BAl3PSb3 (R3m)

This crystal was modelled from GaAl3PSb3 (R3m; itself made from AlSb by substitution) by replacing Ga by B.

VASP relaxed the cell in r2SCAN, with PBE PAW potentials (B, Al, P, Sb), a 520 eV cutoff, Gaussian smearing of 0.1 eV. A copy was also relaxed with PBEsol (VASP) and the machine-learned potential PET-OMAD-S.

Computing times, on virtual CPUs of a shared Intel Xeon server
Method | k-points | One run
r2SCAN (VASP) | 10×10×10 | 5.6 min on 2 CPUs
PBEsol (VASP) | 10×10×10 | 4 min on 1 CPU
MS2 (VASP) | 10×10×10 | 13 min on 1 CPU
v2-sregTM (VASP) | 10×10×10 | 6.2 min on 1 CPU
HSE06 (VASP) | 10×10×10 | 62 min on 16 CPUs
PET-OMAD-S | n/a | under 1 s on 1 CPU
One run is the wall time to compute the 8-atom cell from scratch, at fixed geometry with those k-points, plus any analysis of its bands, orbitals and charges, which differs between methods. HSE06 (VASP) takes its exact exchange from every second k-point along each axis.

A machine-learned potential finds that this structure, once disturbed, distorts and gains at least 154 meV per atom. The formation energy's elemental references include orthorhombic P. The density of states is a broadened average over interpolated bands, and can be 20% or more from the value at the Fermi level itself.

Method | Formation energy (eV/atom) | Volume per atom (Å³) | Bulk modulus (GPa) | Density of states at E_F (states/eV per atom)
r2SCAN | 0.136 | 25.15 | n/a | 0.08
PBEsol | 0.245 | 24.79 | n/a | 0.09
PET-OMAD-S | 0.227 | 24.48 | 58 | n/a

It has no band gap in r2SCAN. It has none in HSE06 either.

At 0 K, PET-OMAD-S finds it unstable, with imaginary vibration in a supercell of 32 atoms (down to 145i cm⁻¹). In r2SCAN it is unstable against its elements.

{"space_group": "R3m (No. 160, hexagonal axes)", "abc_angstrom": [4.137, 4.137, 40.728], "angles": [90, 90, 120], "sites": [["Al", "3a", 0, 0, 0.2593], ["Al", "3a", 0, 0, 0.502], ["Al", "3a", 0, 0, 0.7448], ["P", "3a", 0, 0, 0.3169], ["B", "3a", 0, 0, 0.9972], ["Sb", "3a", 0, 0, 0.5669], ["Sb", "3a", 0, 0, 0.8099], ["Sb", "3a", 0, 0, 0.053]]}